Relaxed structures: GaAl5P4Sb2

One point defect at a time was put into GaAl5P4Sb2: P vacancy (site 2 of 4); Al-on-Sb antisite (next to 3 Al and 1 Ga); Sb vacancy (next to 4 Al). The perfect cell has 24 atoms. Its lattice was held, and the atoms relaxed.

A neutral P vacancy (site 2 of 4) in GaAl5P4Sb2 (P1), 24-atom cell, spin-polarized, relaxed in r2SCAN (VASP):
23
Lattice="0.001 -4.0167 -6.6291 -0.0008 -4.0174 6.6295 -10.45 -2.0083 0.0015" pbc="T T T"
Sb -8.214 -6.05 -4.19
Sb -4.692 -4.005 -4.248
Al -5.79 -6.139 -3.286
Al -9.492 -4.05 -3.14
Al -2.455 -4.011 -2.917
P -5.739 -1.996 -0.956
P -5.782 -6.027 -0.939
P -9.328 -8.05 -0.771
P -9.323 -3.994 -0.771
Ga -4.282 -4.015 -0.65
Ga -4.661 -8.023 -0.215
Al -8.11 -6.02 -0.18
Al -8.048 -2.008 -0.209
Al -1.012 -6.339 0.306
Al -1.034 -1.721 0.284
Sb -4.468 -4.032 2.139
Sb -8.301 -6.005 2.453
P -1.248 -6.136 2.7
P -1.298 -1.903 2.684
Al -5.848 -5.913 3.328
Al -2.172 -4.026 3.393
Al -9.559 -3.985 3.487
P -2.283 -4.011 5.833

A neutral P vacancy (site 2 of 4) in GaAl5P4Sb2 (P1), 24-atom cell, spin-polarized, relaxed in PBEsol (VASP):
23
Lattice="-0.0001 -4.0124 -6.6146 -0.0001 -4.0134 6.6152 -10.4288 -2.0068 0.0002" pbc="T T T"
Sb -8.195 -6.044 -4.192
Sb -4.674 -3.998 -4.222
Al -5.771 -6.147 -3.276
Al -9.482 -4.05 -3.137
Al -2.435 -4.005 -2.859
P -5.747 -6.024 -0.925
P -5.708 -1.998 -0.939
P -9.316 -8.033 -0.771
P -9.306 -3.991 -0.768
Ga -4.257 -4.016 -0.662
Ga -4.632 -8.019 -0.207
Al -8.083 -6.014 -0.196
Al -8.034 -2.001 -0.227
Al -1.047 -6.27 0.286
Al -1.056 -1.771 0.272
Sb -4.45 -4.033 2.106
Sb -8.291 -5.997 2.44
P -1.261 -6.139 2.692
P -1.321 -1.896 2.678
Al -5.839 -5.893 3.328
Al -2.165 -4.027 3.394
Al -9.554 -3.975 3.474
P -2.272 -4.013 5.824

A neutral Al-on-Sb antisite (next to 3 Al and 1 Ga) in GaAl5P4Sb2 (P1), 24-atom cell, relaxed in r2SCAN (VASP):
24
Lattice="0.001 -4.0167 -6.6291 -0.0008 -4.0174 6.6295 -10.45 -2.0083 0.0015" pbc="T T T"
Al -4.494 -4.02 -4.272
Sb -8.156 -6.007 -4.207
Al -9.522 -4.035 -3.211
Al -2.179 -4.036 -3.165
Al -5.781 -5.931 -3.118
P -9.349 -8.026 -0.833
P -5.808 -6.026 -0.807
P -9.358 -4.017 -0.838
P -2.262 -4.018 -0.77
P -5.807 -1.999 -0.825
Al -8.144 -6.016 -0.207
Ga -4.637 -4.01 -0.157
Al -8.141 -2.008 -0.222
Ga -4.586 -8.032 -0.063
Al -1.172 -6.048 0.041
Al -1.171 -1.988 0.043
Sb -8.198 -6.036 2.435
P -1.234 -6.064 2.482
Sb -4.567 -4.009 2.467
P -1.199 -1.99 2.485
Al -9.482 -3.995 3.431
Al -2.108 -4.024 3.386
Al -5.798 -6.122 3.489
P -2.245 -4.019 5.776

A neutral Al-on-Sb antisite (next to 3 Al and 1 Ga) in GaAl5P4Sb2 (P1), 24-atom cell, relaxed in PBEsol (VASP):
24
Lattice="-0.0001 -4.0124 -6.6146 -0.0001 -4.0134 6.6152 -10.4288 -2.0068 0.0002" pbc="T T T"
Al -4.462 -4.01 -4.287
Sb -8.132 -6 -4.203
Al -9.511 -4.035 -3.208
Al -5.755 -5.895 -3.113
Al -2.173 -4.035 -3.138
P -9.334 -8.018 -0.827
P -5.79 -6.019 -0.797
P -9.343 -4.014 -0.834
P -5.787 -1.998 -0.816
P -2.267 -4.014 -0.749
Al -8.128 -6.011 -0.215
Al -8.124 -2.007 -0.234
Ga -4.576 -8.023 -0.09
Ga -4.633 -4.006 -0.144
Al -1.175 -6.046 0.042
Al -1.174 -1.982 0.045
Sb -8.181 -6.032 2.429
P -1.246 -6.067 2.473
Sb -4.569 -4.007 2.473
P -1.204 -1.981 2.477
Al -9.462 -3.988 3.421
Al -2.099 -4.02 3.371
Al -5.777 -6.143 3.479
P -2.246 -4.015 5.759

A neutral Sb vacancy (next to 4 Al) in GaAl5P4Sb2 (P1), 24-atom cell, relaxed in r2SCAN (VASP):
23
Lattice="0.001 -4.0167 -6.6291 -0.0008 -4.0174 6.6295 -10.45 -2.0083 0.0015" pbc="T T T"
Sb -4.751 -4.336 -4.128
Al -9.126 -7.371 -3.189
Al -6.351 -6.333 -3.194
Al -9.448 -4.43 -3.187
Al -2.217 -4.056 -3.23
P -2.251 -7.987 -0.788
P -9.321 -7.893 -0.795
P -5.852 -6.032 -0.843
P -9.326 -4.027 -0.771
P -2.263 -3.97 -0.787
P -5.766 -2.013 -0.839
Ga -4.637 -8.019 -0.117
Ga -4.621 -4.043 -0.134
Al -8.1 -5.979 0.009
Al -1.168 -5.981 0.075
Al -1.145 -1.946 0.104
P -1.21 -6.043 2.525
Sb -4.532 -4.054 2.498
P -0.947 -1.894 2.547
Sb -8.278 -6.044 2.697
Al -5.729 -6.153 3.431
Al -2.006 -3.928 3.421
Al -8.153 -5.963 5.602

A neutral Sb vacancy (next to 4 Al) in GaAl5P4Sb2 (P1), 24-atom cell, relaxed in PBEsol (VASP):
23
Lattice="-0.0001 -4.0124 -6.6146 -0.0001 -4.0134 6.6152 -10.4288 -2.0068 0.0002" pbc="T T T"
Sb -4.753 -4.374 -4.125
Al -9.097 -7.373 -3.182
Al -6.386 -6.355 -3.19
Al -9.411 -4.448 -3.184
Al -2.219 -4.052 -3.222
P -5.831 -6.012 -0.85
P -2.252 -7.973 -0.781
P -9.307 -7.876 -0.791
P -9.307 -4.021 -0.77
P -2.262 -3.958 -0.783
P -5.744 -1.997 -0.836
Ga -4.627 -7.996 -0.122
Ga -4.612 -4.025 -0.139
Al -8.076 -5.964 0.009
Al -1.171 -5.968 0.081
Al -1.146 -1.941 0.106
P -1.206 -6.037 2.525
Sb -4.516 -4.055 2.493
P -0.93 -1.888 2.544
Sb -8.279 -6.037 2.696
Al -5.715 -6.166 3.413
Al -1.987 -3.917 3.418
Al -8.131 -5.95 5.582
